Relaxed structures: NbWO4

A uniaxial stress strained NbWO4 along [100]. Positive strain is tensile. Indices refer to the conventional cell of the ordered crystal (Cmmm). On the tetragonal axes of the simpler crystal in which Nb and W aren't told apart, [100] is of the type <110>. The atoms and the rest of the lattice relaxed, so that the only stress is the imposed one.

NbWO4 (Cmmm), -0.8% uniaxial strain along [100], relaxed in PBE (VASP):
{"group": "Cmmm", "cell": {"a": 6.982, "b": 7.098, "c": 2.808}, "sites": [["Nb", "2c", 0, 0.5, 0.5], ["O", "4g", 0.219, 0.5, 0], ["O", "4j", 0, 0.2116, 0.5], ["W", "2a", 0, 0, 0]]}

NbWO4 (Cmmm), -1.6% uniaxial strain along [100], relaxed in PBE (VASP):
{"group": "Cmmm", "cell": {"a": 6.925, "b": 7.093, "c": 2.819}, "sites": [["Nb", "2c", 0, 0.5, 0.5], ["O", "4g", 0.2181, 0.5, 0], ["O", "4j", 0, 0.2112, 0.5], ["W", "2a", 0, 0, 0]]}

NbWO4 (Cmmm), -2.4% uniaxial strain along [100], relaxed in PBE (VASP):
{"group": "Cmmm", "cell": {"a": 6.869, "b": 7.088, "c": 2.832}, "sites": [["Nb", "2c", 0, 0.5, 0.5], ["O", "4g", 0.2172, 0.5, 0], ["O", "4j", 0, 0.2109, 0.5], ["W", "2a", 0, 0, 0]]}

NbWO4 (Cmmm), -2.4% uniaxial strain along [100], other dimensions held, relaxed in PBE (VASP):
{"group": "Cmmm", "cell": {"a": 6.869, "b": 7.101, "c": 2.798}, "sites": [["Nb", "2c", 0, 0.5, 0.5], ["O", "4g", 0.2181, 0.5, 0], ["O", "4j", 0, 0.2119, 0.5], ["W", "2a", 0, 0, 0]]}
